ZrAlMo4N6 (P-3m1)

This crystal was modelled from ZrTiMo4N6 (P-3m1; itself made from MoN by substitution) by replacing Ti by Al.

Method
GPAW relaxed the cell in PBEsol, with GPAW's PBE PAW data sets, plane waves to 850 eV, Gaussian smearing of 0.1 eV. A copy was also relaxed with the machine-learned potential SevenNet-0.

Computing times, on virtual CPUs of a shared server
Method | k-points | One run
PBEsol (GPAW) | 13×13×2 | 2.6 min on 8 CPUs
r2SCAN+rVV10 (VASP) | 13×13×2 | not given
SevenNet-0 | n/a | under 1 s on 1 CPU
One run is the wall time to compute the 12-atom cell from scratch, at fixed geometry with those k-points, plus any analysis of its bands, orbitals and charges, which differs between methods.

A machine-learned potential finds that this structure, once disturbed, distorts and gains at least 13 meV per atom. The density of states is a broadened average over interpolated bands, and can be 20% or more from the value at the Fermi level itself.

Structure
The crystal is trigonal (P-3m1). Its primitive cell in extended XYZ format, in Å:
12
Lattice="-1.4311 2.4788 0 -1.4311 -2.4788 0 0 0 16.7174" pbc="T T T"
N -1.431 0.826 12.384
N -1.431 -0.826 15.15
N -1.431 0.826 1.568
N -1.431 -0.826 4.333
N -1.431 0.826 7.184
N -1.431 -0.826 9.533
Al 0 0 8.359
Zr 0 0 0
Mo 0 0 10.986
Mo 0 0 13.787
Mo 0 0 2.93
Mo 0 0 5.731

Properties
Formation energy (eV/atom): PBEsol gives −0.814, SevenNet-0 gives −0.651
Volume per atom (Å³): PBEsol gives 9.88, SevenNet-0 gives 10.35
Bulk modulus (GPa): SevenNet-0 gives 342
Density of states within 0.4 eV of E_F (states/eV per atom): PBEsol gives 0.37

It has no band gap in PBEsol, and the states at the Fermi level are mainly Mo d.

Stability
At 0 K, SevenNet-0 finds it unstable, with imaginary vibration at the zone centre (down to 73i cm⁻¹).